Relaxed structures: WSSe

Superlattices of WSSe and HfSSe were built with (0001) interfaces. Each has n planes of W and then n of Hf, and n was varied. Each stands free: its atoms and lattice relaxed, so the two kinds of layer share one in-plane lattice. The two pure crystals are given unstrained, in the same structure.

HfWS2Se2 (P3m1), 1 + 1 superlattice, relaxed in PBE+D3(BJ) (VASP):
{"group": "P3m1", "cell": {"a": 3.385, "c": 12.398}, "sites": [["Hf", "1a", 0, 0, 0.2437], ["S", "1a", 0, 0, 0.6266], ["S", "1c", "2/3", "1/3", 0.1173], ["Se", "1a", 0, 0, 0.8798], ["Se", "1c", "2/3", "1/3", 0.387], ["W", "1c", "2/3", "1/3", 0.7456]]}
